Relaxed structures: IrCoNi2Si4

Biaxial strain was applied to IrCoNi2Si4 in the (001) plane. Positive strain is tensile. Indices refer to the conventional cell of the ordered crystal (Pm). The atoms and the rest of the lattice relaxed, so that the only stress is the imposed one.

IrCoNi2Si4 (Pm), relaxed in PBE (CP2K):
{"group": "Pm", "cell": {"a": 5.298, "b": 3.268, "c": 5.887, "beta": 90.16}, "sites": [["Co", "1b", 0.9943, 0.5, 0.1934], ["Ir", "1b", 0.4945, 0.5, 0.3092], ["Ni", "1a", 0.0072, 0, 0.8053], ["Ni", "1a", 0.5017, 0, 0.6986], ["Si", "1a", 0.1702, 0, 0.4247], ["Si", "1a", 0.6922, 0, 0.0667], ["Si", "1b", 0.3139, 0.5, 0.9242], ["Si", "1b", 0.826, 0.5, 0.5777]]}

IrCoNi2Si4 (Pm), -2.4% biaxial strain in the (001) plane, relaxed in PBEsol (VASP):
{"group": "Pm", "cell": {"a": 5.121, "b": 3.166, "c": 5.957, "beta": 90.28}, "sites": [["Co", "1b", 0.994, 0.5, 0.194], ["Ir", "1b", 0.4941, 0.5, 0.3079], ["Ni", "1a", 0.0089, 0, 0.803], ["Ni", "1a", 0.5027, 0, 0.6996], ["Si", "1a", 0.1679, 0, 0.4279], ["Si", "1a", 0.6959, 0, 0.0623], ["Si", "1b", 0.3132, 0.5, 0.9275], ["Si", "1b", 0.8233, 0.5, 0.5779]]}

IrCoNi2Si4 (Pm), -2.4% biaxial strain in the (001) plane, relaxed in PBE (CP2K):
{"group": "Pm", "cell": {"a": 5.171, "b": 3.19, "c": 6.025, "beta": 90.25}, "sites": [["Co", "1b", 0.9947, 0.5, 0.1945], ["Ir", "1b", 0.495, 0.5, 0.3073], ["Ni", "1a", 0.0076, 0, 0.8021], ["Ni", "1a", 0.502, 0, 0.7007], ["Si", "1a", 0.169, 0, 0.4287], ["Si", "1a", 0.6945, 0, 0.0624], ["Si", "1b", 0.3135, 0.5, 0.9285], ["Si", "1b", 0.8237, 0.5, 0.5758]]}

IrCoNi2Si4 (Pm), -1.2% biaxial strain in the (001) plane, relaxed in PBEsol (VASP):
{"group": "Pm", "cell": {"a": 5.184, "b": 3.205, "c": 5.884, "beta": 90.24}, "sites": [["Co", "1b", 0.9936, 0.5, 0.1933], ["Ir", "1b", 0.4937, 0.5, 0.3091], ["Ni", "1a", 0.0089, 0, 0.8046], ["Ni", "1a", 0.5027, 0, 0.6985], ["Si", "1a", 0.1684, 0, 0.4257], ["Si", "1a", 0.6947, 0, 0.0646], ["Si", "1b", 0.3135, 0.5, 0.9253], ["Si", "1b", 0.8246, 0.5, 0.5788]]}

IrCoNi2Si4 (Pm), -1.2% biaxial strain in the (001) plane, relaxed in PBE (CP2K):
{"group": "Pm", "cell": {"a": 5.235, "b": 3.23, "c": 5.954, "beta": 90.2}, "sites": [["Co", "1b", 0.9944, 0.5, 0.1939], ["Ir", "1b", 0.4946, 0.5, 0.3084], ["Ni", "1a", 0.0074, 0, 0.8038], ["Ni", "1a", 0.502, 0, 0.6996], ["Si", "1a", 0.1696, 0, 0.4266], ["Si", "1a", 0.6932, 0, 0.0646], ["Si", "1b", 0.3138, 0.5, 0.9264], ["Si", "1b", 0.825, 0.5, 0.5767]]}

IrCoNi2Si4 (Pm), +1.2% biaxial strain in the (001) plane, relaxed in PBEsol (VASP):
{"group": "Pm", "cell": {"a": 5.31, "b": 3.283, "c": 5.744, "beta": 90.18}, "sites": [["Co", "1b", 0.9934, 0.5, 0.1926], ["Ir", "1b", 0.4933, 0.5, 0.3103], ["Ni", "1a", 0.0087, 0, 0.808], ["Ni", "1a", 0.5023, 0, 0.6965], ["Si", "1a", 0.1697, 0, 0.4218], ["Si", "1a", 0.6935, 0, 0.0691], ["Si", "1b", 0.313, 0.5, 0.9202], ["Si", "1b", 0.8261, 0.5, 0.5815]]}

IrCoNi2Si4 (Pm), +1.2% biaxial strain in the (001) plane, relaxed in PBE (CP2K):
{"group": "Pm", "cell": {"a": 5.362, "b": 3.308, "c": 5.821, "beta": 90.13}, "sites": [["Co", "1b", 0.9944, 0.5, 0.1931], ["Ir", "1b", 0.4945, 0.5, 0.3098], ["Ni", "1a", 0.0069, 0, 0.8068], ["Ni", "1a", 0.5013, 0, 0.6977], ["Si", "1a", 0.171, 0, 0.4228], ["Si", "1a", 0.6915, 0, 0.0689], ["Si", "1b", 0.3137, 0.5, 0.9219], ["Si", "1b", 0.8267, 0.5, 0.579]]}

IrCoNi2Si4 (Pm), +2.4% biaxial strain in the (001) plane, relaxed in PBEsol (VASP):
{"group": "Pm", "cell": {"a": 5.373, "b": 3.322, "c": 5.677, "beta": 90.17}, "sites": [["Co", "1b", 0.9936, 0.5, 0.1925], ["Ir", "1b", 0.4933, 0.5, 0.3105], ["Ni", "1a", 0.0086, 0, 0.8097], ["Ni", "1a", 0.5019, 0, 0.6954], ["Si", "1a", 0.1704, 0, 0.4201], ["Si", "1a", 0.6933, 0, 0.0712], ["Si", "1b", 0.3123, 0.5, 0.9173], ["Si", "1b", 0.8265, 0.5, 0.5832]]}

IrCoNi2Si4 (Pm), +2.4% biaxial strain in the (001) plane, relaxed in PBE (CP2K):
{"group": "Pm", "cell": {"a": 5.425, "b": 3.347, "c": 5.757, "beta": 90.11}, "sites": [["Co", "1b", 0.9948, 0.5, 0.1929], ["Ir", "1b", 0.4948, 0.5, 0.3102], ["Ni", "1a", 0.0066, 0, 0.8081], ["Ni", "1a", 0.5006, 0, 0.697], ["Si", "1a", 0.1717, 0, 0.421], ["Si", "1a", 0.691, 0, 0.071], ["Si", "1b", 0.3133, 0.5, 0.9194], ["Si", "1b", 0.8272, 0.5, 0.5804]]}

IrCoNi2Si4 (Pm), +2.4% biaxial strain in the (001) plane, other dimensions held, relaxed in PBEsol (VASP):
{"group": "Pm", "cell": {"a": 5.373, "b": 3.322, "c": 5.813, "beta": 90.2}, "sites": [["Co", "1b", 0.9949, 0.5, 0.1942], ["Ir", "1b", 0.4947, 0.5, 0.309], ["Ni", "1a", 0.0065, 0, 0.8066], ["Ni", "1a", 0.5005, 0, 0.6976], ["Si", "1a", 0.1725, 0, 0.4213], ["Si", "1a", 0.6939, 0, 0.0703], ["Si", "1b", 0.3117, 0.5, 0.9213], ["Si", "1b", 0.8252, 0.5, 0.5797]]}

IrCoNi2Si4 (Pm), +2.4% biaxial strain in the (001) plane, other dimensions held, relaxed in PBE (CP2K):
{"group": "Pm", "cell": {"a": 5.425, "b": 3.347, "c": 5.887, "beta": 90.17}, "sites": [["Co", "1b", 0.996, 0.5, 0.1948], ["Ir", "1b", 0.496, 0.5, 0.3084], ["Ni", "1a", 0.0046, 0, 0.8055], ["Ni", "1a", 0.4995, 0, 0.6989], ["Si", "1a", 0.1737, 0, 0.4222], ["Si", "1a", 0.6917, 0, 0.0701], ["Si", "1b", 0.3126, 0.5, 0.9229], ["Si", "1b", 0.8259, 0.5, 0.5773]]}
